Relaxed structures: InGaS2

A uniaxial stress strained InGaS2 along [0001]. Positive strain is tensile. Indices refer to the conventional cell of the ordered crystal (R3m). The atoms and the rest of the lattice relaxed, so that the only stress is the imposed one.

InGaS2 (R3m), -1% uniaxial strain along [0001], relaxed in r2SCAN+D3(BJ) (our DFT code):
{"group": "R3m", "cell": {"a": 3.723, "c": 47.337}, "sites": [["Ga", "3a", 0, 0, 0.5025], ["Ga", "3a", 0, 0, 0.5539], ["In", "3a", 0, 0, 0.0572], ["In", "3a", 0, 0, 0.9986], ["S", "3a", 0, 0, 0.3055], ["S", "3a", 0, 0, 0.417], ["S", "3a", 0, 0, 0.8148], ["S", "3a", 0, 0, 0.9083]]}

InGaS2 (R3m), -1% uniaxial strain along [0001], relaxed in rVV10 (our DFT code):
{"group": "R3m", "cell": {"a": 3.801, "c": 47.077}, "sites": [["Ga", "3a", 0, 0, 0.4455], ["Ga", "3a", 0, 0, 0.4981], ["In", "3a", 0, 0, 0.0021], ["In", "3a", 0, 0, 0.9421], ["S", "3a", 0, 0, 0.0906], ["S", "3a", 0, 0, 0.1863], ["S", "3a", 0, 0, 0.582], ["S", "3a", 0, 0, 0.6956]]}

InGaS2 (R3m), -1% uniaxial strain along [0001], relaxed in HSE06+D3(BJ) (our DFT code):
{"group": "R3m", "cell": {"a": 3.697, "c": 46.225}, "sites": [["Ga", "3a", 0, 0, 0.4455], ["Ga", "3a", 0, 0, 0.4982], ["In", "3a", 0, 0, 0.0019], ["In", "3a", 0, 0, 0.9423], ["S", "3a", 0, 0, 0.0906], ["S", "3a", 0, 0, 0.1864], ["S", "3a", 0, 0, 0.5821], ["S", "3a", 0, 0, 0.6954]]}

InGaS2 (R3m), -1% uniaxial strain along [0001], relaxed in LDA (CP2K):
{"group": "R3m", "cell": {"a": 3.682, "c": 46.025}, "sites": [["Ga", "3a", 0, 0, 0.4455], ["Ga", "3a", 0, 0, 0.4979], ["In", "3a", 0, 0, 0.002], ["In", "3a", 0, 0, 0.9424], ["S", "3a", 0, 0, 0.0902], ["S", "3a", 0, 0, 0.1866], ["S", "3a", 0, 0, 0.5817], ["S", "3a", 0, 0, 0.6961]]}

InGaS2 (R3m), -0.5% uniaxial strain along [0001], relaxed in r2SCAN+D3(BJ) (our DFT code):
{"group": "R3m", "cell": {"a": 3.721, "c": 47.576}, "sites": [["Ga", "3a", 0, 0, 0.4462], ["Ga", "3a", 0, 0, 0.4974], ["In", "3a", 0, 0, 0.0013], ["In", "3a", 0, 0, 0.9429], ["S", "3a", 0, 0, 0.0919], ["S", "3a", 0, 0, 0.1851], ["S", "3a", 0, 0, 0.5832], ["S", "3a", 0, 0, 0.6943]]}

InGaS2 (R3m), -0.5% uniaxial strain along [0001], relaxed in rVV10 (our DFT code):
{"group": "R3m", "cell": {"a": 3.799, "c": 47.315}, "sites": [["Ga", "3a", 0, 0, 0.4456], ["Ga", "3a", 0, 0, 0.498], ["In", "3a", 0, 0, 0.0019], ["In", "3a", 0, 0, 0.9422], ["S", "3a", 0, 0, 0.0908], ["S", "3a", 0, 0, 0.1862], ["S", "3a", 0, 0, 0.5822], ["S", "3a", 0, 0, 0.6954]]}

InGaS2 (R3m), -0.5% uniaxial strain along [0001], relaxed in HSE06+D3(BJ) (our DFT code):
{"group": "R3m", "cell": {"a": 3.695, "c": 46.458}, "sites": [["Ga", "3a", 0, 0, 0.5019], ["Ga", "3a", 0, 0, 0.5544], ["In", "3a", 0, 0, 0.0576], ["In", "3a", 0, 0, 0.9982], ["S", "3a", 0, 0, 0.3048], ["S", "3a", 0, 0, 0.4177], ["S", "3a", 0, 0, 0.8138], ["S", "3a", 0, 0, 0.9092]]}

InGaS2 (R3m), -0.5% uniaxial strain along [0001], relaxed in LDA (CP2K):
{"group": "R3m", "cell": {"a": 3.68, "c": 46.258}, "sites": [["Ga", "3a", 0, 0, 0.4456], ["Ga", "3a", 0, 0, 0.4978], ["In", "3a", 0, 0, 0.0018], ["In", "3a", 0, 0, 0.9425], ["S", "3a", 0, 0, 0.0904], ["S", "3a", 0, 0, 0.1864], ["S", "3a", 0, 0, 0.5819], ["S", "3a", 0, 0, 0.6959]]}

InGaS2 (R3m), +0.5% uniaxial strain along [0001], relaxed in r2SCAN+D3(BJ) (our DFT code):
{"group": "R3m", "cell": {"a": 3.718, "c": 48.054}, "sites": [["Ga", "3a", 0, 0, 0.5028], ["Ga", "3a", 0, 0, 0.5536], ["In", "3a", 0, 0, 0.0569], ["In", "3a", 0, 0, 0.9989], ["S", "3a", 0, 0, 0.3061], ["S", "3a", 0, 0, 0.4164], ["S", "3a", 0, 0, 0.8153], ["S", "3a", 0, 0, 0.9078]]}

InGaS2 (R3m), +0.5% uniaxial strain along [0001], relaxed in rVV10 (our DFT code):
{"group": "R3m", "cell": {"a": 3.794, "c": 47.79}, "sites": [["Ga", "3a", 0, 0, 0.5022], ["Ga", "3a", 0, 0, 0.5542], ["In", "3a", 0, 0, 0.0575], ["In", "3a", 0, 0, 0.9983], ["S", "3a", 0, 0, 0.305], ["S", "3a", 0, 0, 0.4174], ["S", "3a", 0, 0, 0.8141], ["S", "3a", 0, 0, 0.9089]]}

InGaS2 (R3m), +0.5% uniaxial strain along [0001], relaxed in HSE06+D3(BJ) (our DFT code):
{"group": "R3m", "cell": {"a": 3.691, "c": 46.925}, "sites": [["Ga", "3a", 0, 0, 0.5022], ["Ga", "3a", 0, 0, 0.5542], ["In", "3a", 0, 0, 0.0574], ["In", "3a", 0, 0, 0.9985], ["S", "3a", 0, 0, 0.3051], ["S", "3a", 0, 0, 0.4173], ["S", "3a", 0, 0, 0.8141], ["S", "3a", 0, 0, 0.9089]]}

InGaS2 (R3m), +0.5% uniaxial strain along [0001], relaxed in LDA (CP2K):
{"group": "R3m", "cell": {"a": 3.675, "c": 46.722}, "sites": [["Ga", "3a", 0, 0, 0.5025], ["Ga", "3a", 0, 0, 0.5542], ["In", "3a", 0, 0, 0.0571], ["In", "3a", 0, 0, 0.9984], ["S", "3a", 0, 0, 0.3045], ["S", "3a", 0, 0, 0.4177], ["S", "3a", 0, 0, 0.814], ["S", "3a", 0, 0, 0.9094]]}

InGaS2 (R3m), +1% uniaxial strain along [0001], relaxed in r2SCAN+D3(BJ) (our DFT code):
{"group": "R3m", "cell": {"a": 3.716, "c": 48.293}, "sites": [["Ga", "3a", 0, 0, 0.4465], ["Ga", "3a", 0, 0, 0.4971], ["In", "3a", 0, 0, 0.001], ["In", "3a", 0, 0, 0.9433], ["S", "3a", 0, 0, 0.0924], ["S", "3a", 0, 0, 0.1845], ["S", "3a", 0, 0, 0.5839], ["S", "3a", 0, 0, 0.6937]]}

InGaS2 (R3m), +1% uniaxial strain along [0001], relaxed in rVV10 (our DFT code):
{"group": "R3m", "cell": {"a": 3.791, "c": 48.028}, "sites": [["Ga", "3a", 0, 0, 0.5023], ["Ga", "3a", 0, 0, 0.5541], ["In", "3a", 0, 0, 0.0574], ["In", "3a", 0, 0, 0.9984], ["S", "3a", 0, 0, 0.3052], ["S", "3a", 0, 0, 0.4172], ["S", "3a", 0, 0, 0.8143], ["S", "3a", 0, 0, 0.9088]]}

InGaS2 (R3m), +1% uniaxial strain along [0001], relaxed in HSE06+D3(BJ) (our DFT code):
{"group": "R3m", "cell": {"a": 3.689, "c": 47.159}, "sites": [["Ga", "3a", 0, 0, 0.5023], ["Ga", "3a", 0, 0, 0.5541], ["In", "3a", 0, 0, 0.0572], ["In", "3a", 0, 0, 0.9986], ["S", "3a", 0, 0, 0.3054], ["S", "3a", 0, 0, 0.4172], ["S", "3a", 0, 0, 0.8143], ["S", "3a", 0, 0, 0.9087]]}

InGaS2 (R3m), +1% uniaxial strain along [0001], relaxed in LDA (CP2K):
{"group": "R3m", "cell": {"a": 3.674, "c": 46.955}, "sites": [["Ga", "3a", 0, 0, 0.5026], ["Ga", "3a", 0, 0, 0.5541], ["In", "3a", 0, 0, 0.057], ["In", "3a", 0, 0, 0.9985], ["S", "3a", 0, 0, 0.3047], ["S", "3a", 0, 0, 0.4174], ["S", "3a", 0, 0, 0.8142], ["S", "3a", 0, 0, 0.9092]]}

InGaS2 (R3m), +1% uniaxial strain along [0001], other dimensions held, relaxed in r2SCAN+D3(BJ) (our DFT code):
{"group": "R3m", "cell": {"a": 3.719, "c": 48.293}, "sites": [["Ga", "3a", 0, 0, 0.5029], ["Ga", "3a", 0, 0, 0.5535], ["In", "3a", 0, 0, 0.0567], ["In", "3a", 0, 0, 0.9991], ["S", "3a", 0, 0, 0.3064], ["S", "3a", 0, 0, 0.4161], ["S", "3a", 0, 0, 0.8155], ["S", "3a", 0, 0, 0.9076]]}

InGaS2 (R3m), +1% uniaxial strain along [0001], other dimensions held, relaxed in rVV10 (our DFT code):
{"group": "R3m", "cell": {"a": 3.796, "c": 48.028}, "sites": [["Ga", "3a", 0, 0, 0.4459], ["Ga", "3a", 0, 0, 0.4977], ["In", "3a", 0, 0, 0.0016], ["In", "3a", 0, 0, 0.9426], ["S", "3a", 0, 0, 0.0913], ["S", "3a", 0, 0, 0.1857], ["S", "3a", 0, 0, 0.5828], ["S", "3a", 0, 0, 0.6947]]}

InGaS2 (R3m), +1% uniaxial strain along [0001], other dimensions held, relaxed in HSE06+D3(BJ) (our DFT code):
{"group": "R3m", "cell": {"a": 3.693, "c": 47.159}, "sites": [["Ga", "3a", 0, 0, 0.5023], ["Ga", "3a", 0, 0, 0.5541], ["In", "3a", 0, 0, 0.0572], ["In", "3a", 0, 0, 0.9986], ["S", "3a", 0, 0, 0.3054], ["S", "3a", 0, 0, 0.4171], ["S", "3a", 0, 0, 0.8143], ["S", "3a", 0, 0, 0.9087]]}

InGaS2 (R3m), +1% uniaxial strain along [0001], other dimensions held, relaxed in LDA (CP2K):
{"group": "R3m", "cell": {"a": 3.677, "c": 46.955}, "sites": [["Ga", "3a", 0, 0, 0.5026], ["Ga", "3a", 0, 0, 0.5541], ["In", "3a", 0, 0, 0.057], ["In", "3a", 0, 0, 0.9985], ["S", "3a", 0, 0, 0.3047], ["S", "3a", 0, 0, 0.4174], ["S", "3a", 0, 0, 0.8142], ["S", "3a", 0, 0, 0.9091]]}
